Computed properties of RbGaTe2 (P63/mmc)

RbGaTe2 was modelled from RbYTe2 (P63/mmc) by replacing Y by Ga.

Method
Structure relaxed by PBEsol in a DFT program. Relaxed separately: the machine-learned potential MACE-MPA-0 and r2SCAN.

Computing times, on virtual CPUs of a shared Intel Xeon (Granite Rapids) server
Method | k-points | One run
PBEsol | 9×9×2 | 57 s on 1 CPU
r2SCAN | 9×9×2 | 36 s on 1 CPU
MACE-MPA-0 | n/a | under 1 s on 1 CPU
One run is the wall time to compute the 8-atom cell from scratch, at fixed geometry with those k-points, plus any analysis of its bands, orbitals and charges, which differs between methods.

A machine-learned potential finds that this structure, once disturbed, distorts and gains at least 156 meV per atom. The density of states is a broadened average over interpolated bands, and can be 20% or more from the value at the Fermi level itself. The orbitals' densities at the program's own Fermi level add up to more than the PBEsol density of states. Two such values in three are over 10% too low, and some by half. Spin-orbit coupling is left out of the properties listed below, though the crystal holds Te.

Structure
{"space_group": "P63/mmc (No. 194)", "abc_angstrom": [4.141, 4.141, 17.005], "angles": [90, 90, 120], "sites": [["Rb", "2c", 0.3333, 0.6667, 0.25], ["Ga", "2a", 0, 0, 0], ["Te", "4f", 0.6667, 0.3333, 0.0911]]}

Properties
Property | Method and value
Band gap (eV) | PBEsol gives 0.00, r2SCAN gives 0.13
Formation energy (eV/atom) | PBEsol gives −0.462, MACE-MPA-0 gives −0.496, r2SCAN gives −0.582
Volume per atom (Å³) | PBEsol gives 31.56, MACE-MPA-0 gives 32.81, r2SCAN gives 32.75
Bulk modulus (GPa) | PBEsol gives 32, MACE-MPA-0 gives 27
Density of states at E_F (states/eV per atom) | PBEsol gives 0.22
Shear modulus (GPa) | PBEsol gives 11, MACE-MPA-0 gives 14
Debye temperature from elasticity (K) | PBEsol gives 150, MACE-MPA-0 gives 169
Highest phonon at Γ (cm⁻¹) | PBEsol gives 180, MACE-MPA-0 gives 129

It has no band gap in PBEsol, and the states at the Fermi level are mainly Te p.

Stability
At 0 K, PBEsol finds no imaginary vibration at the zone centre.